Relaxed structures: Ag3As2O8

One point defect at a time was put into Ag3As2O8: O vacancy (site 1 of 4); O vacancy (site 4 of 4). The perfect cell has 26 atoms. Its lattice was held, and the atoms relaxed.

Ag3As2O8 (P-1), relaxed in r2SCAN+D3(BJ)-ATM:
{"group": "P-1", "cell": {"a": 4.974, "b": 5.91, "c": 6.789, "alpha": 73.72, "beta": 82.77, "gamma": 69.78}, "sites": [["Ag", "1a", 0, 0, 0], ["Ag", "2i", 0.2786, 0.249, 0.3204], ["As", "2i", 0.383, 0.3308, 0.779], ["O", "2i", 0.211, 0.626, 0.6654], ["O", "2i", 0.2336, 0.2185, 0.0162], ["O", "2i", 0.2833, 0.6813, 0.1713], ["O", "2i", 0.3756, 0.1312, 0.6429]]}

A neutral O vacancy (site 1 of 4) in Ag3As2O8 (P-1), 26-atom cell, relaxed in r2SCAN:
25
Lattice="-2.9688 5.5609 -0.1724 -1.1819 -3.5767 6.6945 5.8669 2.0253 6.3795" pbc="T T T"
O -2.049 4.109 0.888
O -0.04 2.734 2.046
O 2.775 2.146 4.044
O -2.268 1.947 4.145
O 0.871 -0.829 4.348
Ag 0.293 5.601 4.359
Ag -1.241 -0.052 4.512
As 3.235 3.599 4.865
As -1.744 3.324 4.991
O -0.06 3.446 5.309
O 1.278 6.303 6.17
O -0.729 0.781 6.464
Ag 0.908 2.029 6.505
O -2.53 3.214 6.53
O 2.53 3.271 6.472
O 1.847 0.582 7.68
As 3.544 0.579 7.917
As -1.566 0.595 7.977
Ag 3.119 3.986 8.4
O 0.961 4.717 8.501
Ag 1.013 -1.486 8.648
O 4.062 1.948 8.786
O -1.083 1.954 8.869
O 3.752 -0.073 11.932
Ag 4.657 -1.527 13.034

A neutral O vacancy (site 1 of 4) in Ag3As2O8 (P-1), 26-atom cell, relaxed in PBEsol:
25
Lattice="-2.9727 5.5324 -0.1276 -1.2279 -3.5302 6.6269 5.8956 2.0756 6.3208" pbc="T T T"
O -2.045 4.056 0.894
O 0.017 2.743 2.069
O 2.781 2.177 3.983
O -2.265 1.955 4.095
O 0.823 -0.769 4.297
Ag 0.161 5.645 4.426
Ag -1.307 -0.05 4.519
As 3.255 3.651 4.812
As -1.77 3.341 4.973
O -0.076 3.522 5.305
O 1.306 6.313 6.142
O -0.752 0.846 6.406
O 2.558 3.274 6.432
Ag 0.909 2.062 6.456
O -2.577 3.208 6.518
O 1.855 0.586 7.611
As -1.599 0.649 7.929
As 3.563 0.626 7.855
Ag 3.138 4.01 8.32
Ag 0.978 -1.436 8.544
O 1.03 4.746 8.499
O 4.054 2.017 8.743
O -1.154 2.023 8.843
O 3.745 0.012 11.81
Ag 4.642 -1.451 12.892

A neutral O vacancy (site 1 of 4) in Ag3As2O8 (P-1), 26-atom cell, relaxed in r2SCAN+D3(BJ)-ATM:
25
Lattice="-2.9525 5.5309 -0.2035 -1.1258 -3.569 6.6726 5.869 1.9975 6.3958" pbc="T T T"
O -2.05 4.1 0.887
O -0.054 2.71 2.046
O -2.236 1.926 4.124
O 2.777 2.122 4.054
O 0.925 -0.824 4.332
Ag 0.392 5.551 4.306
Ag -1.197 -0.065 4.476
As 3.244 3.58 4.861
As -1.686 3.304 4.952
O -0.002 3.402 5.267
O 1.313 6.236 6.139
O -0.683 0.748 6.427
Ag 0.944 1.999 6.484
O -2.467 3.206 6.495
O 2.558 3.24 6.474
O 1.863 0.569 7.68
As -1.511 0.574 7.944
As 3.558 0.55 7.915
Ag 3.138 3.947 8.402
O 0.972 4.658 8.477
Ag 1.052 -1.497 8.65
O -0.994 1.932 8.817
O 4.091 1.916 8.776
O 3.818 -0.094 11.905
Ag 4.713 -1.538 13.031

A neutral O vacancy (site 4 of 4) in Ag3As2O8 (P-1), 26-atom cell, relaxed in r2SCAN:
25
Lattice="-2.9688 5.5609 -0.1724 -1.1819 -3.5767 6.6945 5.8669 2.0253 6.3795" pbc="T T T"
O -2.036 4.177 1.016
O 0.069 2.911 2.184
O -2.313 2.046 4.081
Ag 0.689 5.414 4.209
O 0.886 -0.697 4.441
Ag -1.423 -0.088 4.516
As 3.242 3.273 4.751
As -1.796 3.39 4.987
O -0.101 3.394 5.33
O 1.292 6.328 6.151
O -0.794 0.769 6.449
O 2.499 3.154 6.401
Ag 0.831 1.981 6.463
O -2.553 3.211 6.535
O 1.806 0.566 7.594
As 3.493 0.653 7.865
As -1.538 0.694 8.027
Ag 2.932 3.925 8.366
O 0.915 4.816 8.517
O 4.006 2.034 8.722
O -0.968 2.108 8.771
Ag 1.021 -1.411 8.936
O 1.839 1.258 10.867
O 3.762 -0.208 11.874
Ag 1.727 3.994 12.875

A neutral O vacancy (site 4 of 4) in Ag3As2O8 (P-1), 26-atom cell, relaxed in PBEsol:
25
Lattice="-2.9727 5.5324 -0.1276 -1.2279 -3.5302 6.6269 5.8956 2.0756 6.3208" pbc="T T T"
O -2.021 4.15 1.052
O 0.154 3.05 2.305
O -2.344 2.017 4.049
Ag 0.828 5.224 4.188
O 0.763 -0.671 4.376
Ag -1.506 -0.114 4.517
As 3.262 3.266 4.693
As -1.853 3.393 4.961
O -0.148 3.434 5.324
O 1.301 6.357 6.081
O -0.808 0.815 6.412
Ag 0.82 2.015 6.418
O 2.478 3.192 6.373
O -2.602 3.184 6.528
O 1.813 0.593 7.522
As 3.511 0.734 7.765
As -1.571 0.818 7.993
Ag 2.883 3.924 8.324
O 0.993 4.901 8.509
O 4.014 2.141 8.632
Ag 0.908 -1.368 8.811
O -1.019 2.257 8.758
O 1.876 1.339 10.77
O 3.75 -0.129 11.767
Ag 1.705 4.035 12.775

A neutral O vacancy (site 4 of 4) in Ag3As2O8 (P-1), 26-atom cell, relaxed in r2SCAN+D3(BJ)-ATM:
25
Lattice="-2.9525 5.5309 -0.2035 -1.1258 -3.569 6.6726 5.869 1.9975 6.3958" pbc="T T T"
O -2.041 4.161 1.018
O 0.041 2.831 2.15
O -2.265 2.034 4.066
Ag 0.675 5.51 4.185
O 0.947 -0.686 4.431
Ag -1.369 -0.078 4.481
As 3.27 3.218 4.74
As -1.729 3.376 4.961
O -0.034 3.377 5.294
O 1.334 6.263 6.131
O -0.758 0.75 6.415
Ag 0.867 1.962 6.443
O 2.54 3.112 6.385
Ag -4.063 1.964 6.46
O 0.47 -2.318 6.715
O 1.819 0.544 7.576
As 3.501 0.611 7.872
As -1.483 0.644 7.999
Ag 2.99 3.911 8.351
O 0.905 4.727 8.477
O 4.04 1.979 8.725
O -0.88 2.05 8.731
Ag 1.093 -1.416 8.969
O 1.878 1.179 10.786
O 3.841 -0.229 11.846
